Relaxed structures: ScCuO2

In ScCuO2, one Sc atom in 8 was replaced by Fe, Pt or Au. All runs used one cell of 32 atoms, in which the atoms and the lattice relaxed.

Fe substituting for Sc in ScCuO2 (P63/mmc), 1 in 8, spin-polarized, relaxed in HSE06:
{"group": "P-3m1", "cell": {"a": 6.403, "c": 11.374}, "sites": [["Cu", "2d", "1/3", "2/3", 0.7507], ["Cu", "6i", 0.1635, 0.3271, 0.2493], ["Fe", "1a", 0, 0, 0], ["O", "2d", "1/3", "2/3", 0.5895], ["O", "2d", "1/3", "2/3", 0.912], ["O", "6i", 0.1623, 0.3247, 0.0883], ["O", "6i", 0.1666, 0.3333, 0.4104], ["Sc", "1b", 0, 0, 0.5], ["Sc", "3e", 0, 0.5, 0], ["Sc", "3f", 0, 0.5, 0.5]]}

Fe substituting for Sc in ScCuO2 (P63/mmc), 1 in 8, spin-polarized, relaxed in PBEsol:
{"group": "P-3m1", "cell": {"a": 6.361, "c": 11.3}, "sites": [["Cu", "2d", "1/3", "2/3", 0.7506], ["Cu", "6i", 0.1636, 0.3271, 0.2492], ["Fe", "1a", 0, 0, 0], ["O", "2d", "1/3", "2/3", 0.5902], ["O", "2d", "1/3", "2/3", 0.911], ["O", "6i", 0.1631, 0.3261, 0.0895], ["O", "6i", 0.1667, 0.3333, 0.4097], ["Sc", "1b", 0, 0, 0.5], ["Sc", "3e", 0, 0.5, 0], ["Sc", "3f", 0, 0.5, 0.5]]}

Fe substituting for Sc in ScCuO2 (P63/mmc), 1 in 8, spin-polarized, relaxed in r2SCAN:
{"group": "P-3m1", "cell": {"a": 6.388, "c": 11.361}, "sites": [["Cu", "2d", "1/3", "2/3", 0.7507], ["Cu", "6i", 0.163, 0.326, 0.2491], ["Fe", "1a", 0, 0, 0], ["O", "2d", "1/3", "2/3", 0.5902], ["O", "2d", "1/3", "2/3", 0.9111], ["O", "6i", 0.1626, 0.3252, 0.0892], ["O", "6i", 0.1666, 0.3333, 0.4096], ["Sc", "1b", 0, 0, 0.5], ["Sc", "3e", 0, 0.5, 0], ["Sc", "3f", 0, 0.5, 0.5]]}

Pt substituting for Sc in ScCuO2 (P63/mmc), 1 in 8, spin-polarized, relaxed in HSE06:
{"group": "C2/m", "cell": {"a": 11.222, "b": 6.395, "c": 11.416, "beta": 90.42}, "sites": [["Cu", "4i", 0.1645, 0.5, 0.25], ["Cu", "4i", 0.1738, 0, 0.2457], ["Cu", "8j", 0.0804, 0.2404, 0.7497], ["O", "4i", 0.1634, 0.5, 0.411], ["O", "4i", 0.1666, 0.5, 0.089], ["O", "4i", 0.1668, 0, 0.0865], ["O", "4i", 0.1865, 0, 0.4032], ["O", "8j", 0.0818, 0.2418, 0.588], ["O", "8j", 0.0827, 0.2501, 0.9104], ["Pt", "2c", 0, 0, 0.5], ["Sc", "2a", 0, 0, 0], ["Sc", "2b", 0, 0.5, 0], ["Sc", "2d", 0, 0.5, 0.5], ["Sc", "4e", 0.25, 0.25, 0], ["Sc", "4f", 0.25, 0.25, 0.5]]}

Pt substituting for Sc in ScCuO2 (P63/mmc), 1 in 8, spin-polarized, relaxed in PBEsol:
{"group": "C2/m", "cell": {"a": 11.134, "b": 6.353, "c": 11.357, "beta": 90.43}, "sites": [["Cu", "4i", 0.1665, 0.5, 0.25], ["Cu", "4i", 0.175, 0, 0.245], ["Cu", "8j", 0.0816, 0.2364, 0.7501], ["O", "4i", 0.1637, 0.5, 0.4104], ["O", "4i", 0.1666, 0.5, 0.0899], ["O", "4i", 0.1668, 0, 0.0868], ["O", "4i", 0.1881, 0, 0.4009], ["O", "8j", 0.0822, 0.2431, 0.5898], ["O", "8j", 0.0827, 0.2501, 0.9098], ["Pt", "2c", 0, 0, 0.5], ["Sc", "2a", 0, 0, 0], ["Sc", "2b", 0, 0.5, 0], ["Sc", "2d", 0, 0.5, 0.5], ["Sc", "4e", 0.25, 0.25, 0], ["Sc", "4f", 0.25, 0.25, 0.5]]}

Pt substituting for Sc in ScCuO2 (P63/mmc), 1 in 8, spin-polarized, relaxed in r2SCAN:
{"group": "C2/m", "cell": {"a": 11.195, "b": 6.382, "c": 11.41, "beta": 90.4}, "sites": [["Cu", "4i", 0.1653, 0.5, 0.2499], ["Cu", "4i", 0.1742, 0, 0.2454], ["Cu", "8j", 0.0808, 0.2373, 0.7499], ["O", "4i", 0.1636, 0.5, 0.4103], ["O", "4i", 0.1665, 0.5, 0.0897], ["O", "4i", 0.1667, 0, 0.087], ["O", "4i", 0.1881, 0, 0.4015], ["O", "8j", 0.0823, 0.2432, 0.5895], ["O", "8j", 0.0828, 0.25, 0.9098], ["Pt", "2c", 0, 0, 0.5], ["Sc", "2a", 0, 0, 0], ["Sc", "2b", 0, 0.5, 0], ["Sc", "2d", 0, 0.5, 0.5], ["Sc", "4e", 0.25, 0.25, 0], ["Sc", "4f", 0.25, 0.25, 0.5]]}

Au substituting for Sc in ScCuO2 (P63/mmc), 1 in 8, spin-polarized, relaxed in HSE06:
{"group": "P-3m1", "cell": {"a": 6.463, "c": 11.426}, "sites": [["Au", "1a", 0, 0, 0], ["Cu", "2d", "1/3", "2/3", 0.7497], ["Cu", "6i", 0.1675, 0.3349, 0.2521], ["O", "2d", "1/3", "2/3", 0.5888], ["O", "2d", "1/3", "2/3", 0.9106], ["O", "6i", 0.1666, 0.3332, 0.4121], ["O", "6i", 0.1742, 0.3484, 0.0927], ["Sc", "1b", 0, 0, 0.5], ["Sc", "3e", 0, 0.5, 0], ["Sc", "3f", 0, 0.5, 0.5]]}

Au substituting for Sc in ScCuO2 (P63/mmc), 1 in 8, spin-polarized, relaxed in PBEsol:
{"group": "P-3m1", "cell": {"a": 6.422, "c": 11.371}, "sites": [["Au", "1a", 0, 0, 0], ["Cu", "2d", "1/3", "2/3", 0.7494], ["Cu", "6i", 0.1765, 0.353, 0.2528], ["O", "2d", "1/3", "2/3", 0.5894], ["O", "2d", "1/3", "2/3", 0.9092], ["O", "6i", 0.1667, 0.3333, 0.4118], ["O", "6i", 0.1773, 0.3546, 0.0951], ["Sc", "1b", 0, 0, 0.5], ["Sc", "3e", 0, 0.5, 0], ["Sc", "3f", 0, 0.5, 0.5]]}

Au substituting for Sc in ScCuO2 (P63/mmc), 1 in 8, spin-polarized, relaxed in r2SCAN:
{"group": "P-3m1", "cell": {"a": 6.454, "c": 11.417}, "sites": [["Au", "1a", 0, 0, 0], ["Cu", "2d", "1/3", "2/3", 0.7495], ["Cu", "6i", 0.1707, 0.3414, 0.2523], ["O", "2d", "1/3", "2/3", 0.5893], ["O", "2d", "1/3", "2/3", 0.9095], ["O", "6i", 0.1666, 0.3332, 0.4116], ["O", "6i", 0.1765, 0.353, 0.0945], ["Sc", "1b", 0, 0, 0.5], ["Sc", "3e", 0, 0.5, 0], ["Sc", "3f", 0, 0.5, 0.5]]}
